Tetragonal Ti3ZnIn2 from first principles

This crystal was derived from Zr3ZnIn2 (P4/mmm) by replacing Zr by Ti.

How was it computed?
The geometry is from PBEsol (VASP, 450 eV cutoff) under symmetry constraints. Values from the machine-learned potential PET-MAD-S 1.6 follow a separate relaxation.

Computing times, on virtual CPUs of a shared Intel Xeon server
Method | k-points | One run
PBEsol (VASP) | 11×11×3 | 80 s on 1 CPU
PET-MAD-S 1.6 | n/a | under 1 s on 1 CPU
One run is the wall time to compute the 6-atom cell from scratch, at fixed geometry with those k-points, plus any analysis of its bands, orbitals and charges, which differs between methods.

The density of states is a broadened average over interpolated bands, and can be 20% or more from the value at the Fermi level itself.

Where are the atoms?
The crystal is tetragonal (P4/mmm). Its primitive cell in extended XYZ format, in Å:
6
Lattice="2.9235 0 0 0 2.9235 0 0 0 12.0951" pbc="T T T"
Zn 1.462 1.462 6.048
Ti 0 0 0
Ti 0 0 4.276
Ti 0 0 7.82
In 1.462 1.462 2.123
In 1.462 1.462 9.972

What does the calculation predict?
Property | PBEsol | PET-MAD-S 1.6
Formation energy (eV/atom) | −0.210 | −0.220
Volume per atom (Å³) | 17.23 | 17.80
Bulk modulus (GPa) | 113 | 96
Density of states at E_F (states/eV per atom) | 0.95 | n/a
Shear modulus (GPa) | 57 | 47
Debye temperature from elasticity (K) | 366 | 336
Highest phonon at Γ (cm⁻¹) | 241 | 231

It has no band gap in PBEsol, and the states at the Fermi level are mainly Ti d.

What is known of its stability?
At 0 K, PBEsol finds no imaginary vibration at the zone centre.